Crystal record: InAl3P2Bi2 (Cmm2)

InAl3P2Bi2 was built from InAl3P2Sb2 (Cmm2; itself made from AlP by substitution) by replacing Sb by Bi.

Method
Structure relaxed by r2SCAN in our DFT code. Also run on that structure: the hybrid HSE06 (our DFT code).

Computing times, on virtual CPUs of a shared AMD EPYC server
Method | k-points | One run
r2SCAN (our DFT code) | 7×7×6 | 77 s on 1 CPU
TASK (VASP) | 7×7×6 | not given
r2SCAN+rVV10 (VASP) | 7×7×6 | not given
HSE06 (our DFT code) | 4×4×4 | 61 s on 2 CPUs
One run is the wall time to compute the 8-atom cell from scratch, at fixed geometry with those k-points, plus any analysis of its bands, orbitals and charges, which differs between methods.

Spin-orbit coupling is left out of the properties listed below, though the crystal holds Bi. The formation energy's elemental references include orthorhombic P. For the thermal conductivity, force constants were fitted to randomly displaced supercells, with k-meshes of their own, for the phonons' Boltzmann equation with three-phonon, four-phonon and isotope scattering. The crystal is perfect, ordered and at its 0 K volume, and conduction and scattering by electrons are left out. With r2SCAN or PBEsol, half of about 90 measured crystals came within a fifth and nine in ten within a factor of 2, not counting the softest and most anharmonic, for which no value is given. Where a gap was too narrow for Born charges, long-range dipole forces are left out, which in tests changed a value by up to about 10%. A random alloy can conduct several times less than an ordered one, and tens of times less if its masses differ widely. A learned potential lacks long-range dipole forces, and is typically 10 to 25% from DFT.

Structure
The crystal is orthorhombic (Cmm2). Its primitive cell in POSCAR format:
InAl3P2Bi2
1.0
4.2089 -4.2519 0
4.2089 4.2519 0
0 0 6.0474
Al P In Bi
3 2 1 2
Direct
0 0 0.0406
0 0.5 0.467
0.5 0 0.467
0.7595 0.2405 0.2593
0.2405 0.7595 0.2593
0.5 0.5 0.0271
0.7623 0.7623 0.7399
0.2377 0.2377 0.7399

Stability
At 0 K, r2SCAN finds no imaginary vibration at the zone centre.

Properties
Band gap (eV): r2SCAN gives 0.28, HSE06 gives 0.47
Formation energy (eV/atom): r2SCAN gives −0.225
Volume per atom (Å³): r2SCAN gives 27.06
Mean lattice thermal conductivity at 300 K (W/(m K)): r2SCAN gives 12.6

TASK in the program VASP disagrees on the band gap, giving 0.86 eV. PBEsol in our DFT code disagrees on the mean lattice thermal conductivity at 300 K, giving 8.6 W/(m K).